Orthorhombic Zr3TaN4 from first principles

The starting structure is that of ZrN (P6_3/mmc), with 1/4 of the Zr replaced by Ta in one ordered arrangement.

How was it computed?
r2SCAN: meta-GGA DFT (our DFT code), gave the structure
PBEsol: plane-wave DFT (our DFT code), relaxed for itself

Computing times, on virtual CPUs of a shared AMD EPYC server
Method | k-points | One run
r2SCAN (our DFT code) | 12×7×7 | 1.9 min on 1 CPU
PBEsol (our DFT code) | 12×7×7 | 48 s on 1 CPU
TM (VASP) | 12×7×7 | not given
r2SCAN+SOC (our DFT code) | 12×7×7 | 2.7 min on 1 CPU
HSE06 (our DFT code) | 10×6×6 | 78 s on 4 CPUs
One run is the wall time to compute the 8-atom cell from scratch, at fixed geometry with those k-points, plus any analysis of its bands, orbitals and charges, which differs between methods.

The resistivity is only the part that phonons cause in a perfect, ordered crystal, by the Boltzmann equation with harmonic phonons and no thermal expansion. In tests, half of 74 compounds measured 1.1 to 2 times r2SCAN's value, or 1.2 to 2.1 times PBEsol's, in part from their defects. A quarter measured more, carbides often several times as much, and a few about a third less than was computed. Spin-orbit coupling is left out, and can matter with Ta: in tests with Ta, W, Re, Ir and Pt, leaving it out put the resistivity 4 to 36% low. The mean over directions is the inverse of the mean conductivity, and is near a polycrystal's value.

Where are the atoms?
data_Zr3TaN4
_symmetry_space_group_name_H-M 'Pmm2'
_symmetry_Int_Tables_number 25
_cell_length_a 3.126
_cell_length_b 5.488
_cell_length_c 5.424
_cell_angle_alpha 90
_cell_angle_beta 90
_cell_angle_gamma 90
loop_
_atom_site_label
_atom_site_fract_x
_atom_site_fract_y
_atom_site_fract_z
N1 0.5 0.2576 0.992
N2 0 0.2542 0.5082
Zr1 0 0 0.1676
Zr2 0.5 0.5 0.3343
Zr3 0.5 0 0.6662
Ta1 0 0.5 0.8316

What does the calculation predict?
Formation energy (eV/atom): r2SCAN gives −1.721, PBEsol gives −1.724
Volume per atom (Å³): r2SCAN gives 11.63, PBEsol gives 11.39
Resistivity from phonons at 300 K (mean over directions), in μΩ cm: r2SCAN gives 23.4, PBEsol gives 17.3
Bulk modulus (GPa): PBEsol gives 287

It has no band gap in r2SCAN, and the states at the Fermi level are mainly Zr d. It has none in HSE06 either.

What is known of its stability?
At 0 K, r2SCAN finds no imaginary vibration in a supercell of 128 atoms.